Relaxed structures: VSe2

Superlattices of VSe2 and VS2 were built with (0001) interfaces. Each has n planes of Se and then n of S, and n was varied. Each stands free: its atoms and lattice relaxed, so the two kinds of layer share one in-plane lattice. The two pure crystals are given unstrained, in the same structure.

VSeS (P3m1), 1 + 1 superlattice, relaxed in rev-vdW-DF2 (VASP):
{"group": "P3m1", "cell": {"a": 3.247, "c": 5.948}, "sites": [["S", "1c", "2/3", "1/3", 0.2484], ["Se", "1b", "1/3", "2/3", 0.7384], ["V", "1a", 0, 0, 0.0133]]}

VSeS (P3m1), 1 + 1 superlattice, relaxed in r2SCAN+D3(BJ) (GPAW):
{"group": "P3m1", "cell": {"a": 3.259, "c": 5.968}, "sites": [["S", "1c", "2/3", "1/3", 0.2447], ["Se", "1b", "1/3", "2/3", 0.7427], ["V", "1a", 0, 0, 0.0126]]}

VSeS (P-3m1), 2 + 2 superlattice, relaxed in rev-vdW-DF2 (VASP):
{"group": "P-3m1", "cell": {"a": 3.241, "c": 12.028}, "sites": [["S", "2d", "1/3", "2/3", 0.1148], ["Se", "2d", "1/3", "2/3", 0.6324], ["V", "2c", 0, 0, 0.2312]]}

VSeS (P-3m1), 2 + 2 superlattice, relaxed in r2SCAN+D3(BJ) (GPAW):
{"group": "P-3m1", "cell": {"a": 3.256, "c": 12.018}, "sites": [["S", "2d", "1/3", "2/3", 0.1176], ["Se", "2d", "1/3", "2/3", 0.6329], ["V", "2c", 0, 0, 0.2328]]}

VSeS (P3m1), 3 + 3 superlattice, spin-polarized, relaxed in rev-vdW-DF2 (VASP):
{"group": "P3m1", "cell": {"a": 3.255, "c": 17.886}, "sites": [["S", "1b", "1/3", "2/3", 0.2483], ["S", "1c", "2/3", "1/3", 0.094], ["S", "1c", "2/3", "1/3", 0.4087], ["Se", "1b", "1/3", "2/3", 0.5705], ["Se", "1b", "1/3", "2/3", 0.9246], ["Se", "1c", "2/3", "1/3", 0.7495], ["V", "1a", 0, 0, 0.0162], ["V", "1a", 0, 0, 0.3285], ["V", "1a", 0, 0, 0.6599]]}

VSeS (P3m1), 3 + 3 superlattice, spin-polarized, relaxed in r2SCAN+D3(BJ) (GPAW) (doubtful):
{"group": "P3m1", "cell": {"a": 3.332, "c": 17.655}, "sites": [["S", "1b", "1/3", "2/3", 0.2503], ["S", "1c", "2/3", "1/3", 0.0911], ["S", "1c", "2/3", "1/3", 0.408], ["Se", "1b", "1/3", "2/3", 0.5724], ["Se", "1b", "1/3", "2/3", 0.9242], ["Se", "1c", "2/3", "1/3", 0.7492], ["V", "1a", 0, 0, 0.0151], ["V", "1a", 0, 0, 0.3291], ["V", "1a", 0, 0, 0.6607]]}

VSeS (P-3m1), 4 + 4 superlattice, spin-polarized, relaxed in rev-vdW-DF2 (VASP):
{"group": "P-3m1", "cell": {"a": 3.254, "c": 23.929}, "sites": [["S", "2d", "1/3", "2/3", 0.1755], ["S", "2d", "1/3", "2/3", 0.9401], ["Se", "2d", "1/3", "2/3", 0.4331], ["Se", "2d", "1/3", "2/3", 0.6979], ["V", "1a", 0, 0, 0], ["V", "1b", 0, 0, 0.5], ["V", "2c", 0, 0, 0.2337]]}

VSeS (P-3m1), 4 + 4 superlattice, spin-polarized, relaxed in r2SCAN+D3(BJ) (GPAW) (doubtful):
{"group": "P-3m1", "cell": {"a": 3.331, "c": 23.611}, "sites": [["S", "2d", "1/3", "2/3", 0.1781], ["S", "2d", "1/3", "2/3", 0.941], ["Se", "2d", "1/3", "2/3", 0.4338], ["Se", "2d", "1/3", "2/3", 0.6971], ["V", "1a", 0, 0, 0], ["V", "1b", 0, 0, 0.5], ["V", "2c", 0, 0, 0.2349]]}

VS2 (P-3m1), relaxed in r2SCAN+D3(BJ) (GPAW):
{"group": "P-3m1", "cell": {"a": 3.184, "c": 5.795}, "sites": [["S", "2d", "1/3", "2/3", 0.25], ["V", "1a", 0, 0, 0]]}
